Tetragonal Mn2SeO6 from first principles

The starting structure is that of Fe2TeO6 (P42/mnm), with Fe replaced by Mn, and Te replaced by Se.

Method
VASP relaxed the atoms and the lattice in PBE+U, with PBE PAW potentials (O, Mn_pv, Se), a 520 eV cutoff, Gaussian smearing of 0.05 eV, U = 3.9 eV on Mn d and 5×5×3 k-points along the computed cell's own vectors. r2SCAN was run once at that geometry, with no U, from the same starting spins. The spins are collinear and spin–orbit coupling is left out, so no moment has an orbital part. An atom's moment is the part within a sphere round it, so the atoms' moments needn't add up to the cell's. In a test, such moments on V to Ni lay typically 0.2 to 0.4 μB from measured ordered moments. In a test, a search of spin orders like the one below ended with antiparallel spins for three in four known antiferromagnets, and with parallel ones for seven in eight ferromagnets.

Computing times, on virtual CPUs of a shared Intel Xeon server
Method | k-points | Work | Runs | Total CPU time
PBE+U (VASP) | 5×5×3 | 1 cell of 18 atoms, relaxed | 5 | 24 min
r2SCAN (VASP) | 5×5×3 | 1 cell of 18 atoms, fixed geometry | 1 | 20 min
A total includes any relaxation, mostly from another method's geometry, and further runs for band edges, spin states, other properties or references, whose cells and meshes can differ.

The PBE+U formation energy is against the pure elements, each relaxed by the same method but with no U on Mn. It includes the fitted corrections of Wang et al. (2021) that the Materials Project uses: −0.687 eV for each O and −1.668 eV for each Mn. In a test on known compounds, such values lay typically 0.05 eV per atom from measured enthalpies, and over 0.18 in one case of ten. It doesn't show whether the crystal is stable against other compounds.

Results
Net spin moment of the 18-atom cell: PBE+U gives 16.00 μB, r2SCAN gives 16.00 μB
Formation energy: PBE+U gives −1.522 eV/atom
Volume: PBE+U gives 10.69 Å³ per atom

In PBE+U the state given has parallel spins, and a gap at the computed k-points. Its spins started with sizes of 5 μB on Mn. The crystal was first relaxed from a start with parallel spins, and two other patterns of signs were then tried at that geometry. The first state is the one given. The nearest other had antiparallel spins that cancel, and lay 29 meV per atom of Mn above it. An order that wasn't tried may lie lower. The relaxation kept the symmetry of the atoms and their starting spins. Any distortions of under 0.02 Å were then averaged out.

Structure
The crystal is tetragonal, P42/mnm (No. 136), with a = 4.695 Å, c = 8.728 Å. These and the sites are of the conventional cell, and the computed one has 18 atoms.

Element | Site | Position | Spin moment in PBE+U (μB) | Spin moment in r2SCAN (μB)
O | 8j | 0.1801, 0.1801, 0.3442 | −0.03 | 0.01
O | 4f | 0.2075, 0.2075, 0 | −0.01 | 0.04
Mn | 4e | 0, 0, 0.1669 | 3.92 | 3.76
Se | 2b | 0, 0, 1/2 | 0.07 | 0.09